Crystal record: Al3V3N8 (Pm)

The starting structure is that of Si3N4 (P6_3/m), with Si replaced by equal parts of Al and V in one ordered arrangement.

We optimised the atoms and lattice with plane-wave PBEsol, keeping the symmetry. We then ran the hybrid HSE06 and r2SCAN on the result. For comparison we relaxed it with the machine-learned potential SevenNet-l3i5.

Computing times, on virtual CPUs of a shared Intel Xeon (Granite Rapids) server
Method | k-points | One run
PBEsol | 4×8×4 | 2.3 min on 1 CPU
r2SCAN | 4×8×4 | 2.5 min on 1 CPU
HSE06 | 2×4×2 | 3.1 min on 2 CPUs
SevenNet-l3i5 | n/a | under 1 s on 1 CPU
One run is the wall time to compute the 14-atom cell from scratch, at fixed geometry with those k-points, plus any analysis of its bands, orbitals and charges, which differs between methods.

A machine-learned potential finds that this structure, once disturbed, distorts and gains at least 7 meV per atom. A review of the runs doubts the band gap from HSE06, as the step to a band edge, which was taken from another method's bands, may not hold here.

The crystal is monoclinic, Pm (No. 6), with a = 7.481 Å, b = 3.176 Å, c = 7.788 Å, β = 117.4°. Its sites are N 1a (0.712, 0, 0.349), 1b (0.270, 1/2, 0.651), 1a (0.624, 0, 0.983), 1b (0.015, 1/2, 0.266), 1b (0.624, 1/2, 0.640), 1a (0.344, 0, 0.334), 1b (0.353, 1/2, 0.038), 1a (0.009, 0, 0.744); Al 1a (0.870, 0, 0.218), 1b (0.556, 1/2, 0.836), 1a (0.715, 0, 0.591); V 1b (0.284, 1/2, 0.412), 1a (0.481, 0, 0.149), 1b (0.143, 1/2, 0.789). Al has 4 N at 1.82 to 1.96 Å.

Property | Method and value
Band gap (eV) | PBEsol gives 0.47, HSE06 gives 1.11, r2SCAN gives 0.61
Formation energy (eV/atom) | PBEsol gives −0.877, SevenNet-l3i5 gives −0.874
Volume per atom (Å³) | PBEsol gives 11.74, SevenNet-l3i5 gives 12.10

In PBEsol the gap is indirect; the valence edge is mainly N p; the conduction edge is mainly V d.